Computed properties of Ca2In2I3Cl3 (Cm)

This crystal was built from CaInBr3 (Cmcm) by replacing Br by Cl, then replacing 50% of the Cl by I in an ordered pattern.

r2SCAN: meta-GGA DFT (our DFT code), gave the structure
G0W0@HSE06: many-body GW (VASP), at the r2SCAN geometry
PBEsol: plane-wave DFT (our DFT code), relaxed for itself

Computing times, on virtual CPUs of a shared AMD EPYC server
Method | k-points | One run
r2SCAN (our DFT code) | 7×7×3 | 2.8 min on 1 CPU
PBEsol (our DFT code) | 7×7×3 | 1.7 min on 1 CPU
mBJ (VASP) | 7×7×3 | not given
TASK (VASP) | 7×7×3 | not given
HSE06 (our DFT code) | 4×4×2 | 87 s on 2 CPUs
DD-PBE0 (our DFT code) | 4×4×2 | 1.9 min on 2 CPUs
G0W0@HSE06 (VASP) | 3×3×1 | not given
evGW@r2SCAN (VASP) | 3×3×1 | not given
One run is the wall time to compute the 10-atom cell from scratch, at fixed geometry with those k-points, plus any analysis of its bands, orbitals and charges, which differs between methods. One run of DD-PBE0 (our DFT code) leaves out the run for its permittivity.

The G0W0@HSE06 k-mesh misses a band edge, which was reached by a step of 0.31 eV along the r2SCAN bands. Spin-orbit coupling is left out of the properties listed below, though the crystal holds I. The formation energy's elemental references include the I2 molecule.

data_Ca2In2I3Cl3
_symmetry_space_group_name_H-M 'Cm'
_symmetry_Int_Tables_number 8
_cell_length_a 15.125
_cell_length_b 4.405
_cell_length_c 10.428
_cell_angle_alpha 90
_cell_angle_beta 90.1
_cell_angle_gamma 90
loop_
_atom_site_label
_atom_site_fract_x
_atom_site_fract_y
_atom_site_fract_z
Ca1 0.9976 0 0.9991
Ca2 0.9899 0 0.4948
Cl1 0.9352 0 0.7489
Cl2 0.0607 0 0.2489
Cl3 0.3837 0 0.4627
I1 0.6372 0 0.5541
I2 0.637 0 0.9427
I3 0.3601 0 0.0634
In1 0.2878 0 0.7364
In2 0.7108 0 0.2489

At 0 K, r2SCAN finds no imaginary vibration at the zone centre. Its r2SCAN energy of mixing from CaInCl3 and CaInI3 in the Cmcm structure is +6 meV/atom.

Property | r2SCAN | G0W0@HSE06 | PBEsol
Band gap (eV) | 3.17 | 4.66 | 2.86
Formation energy (eV/atom) | −1.745 | n/a | −1.560
Volume per atom (Å³) | 34.74 | n/a | 32.65
Mean static permittivity | n/a | n/a | 14.1

In r2SCAN the gap is indirect; the valence edge is mainly I p and In s. evGW@r2SCAN tends to overestimate gaps. The self-consistent evGW@r2SCAN in the program VASP gives a band gap of 5.10 eV.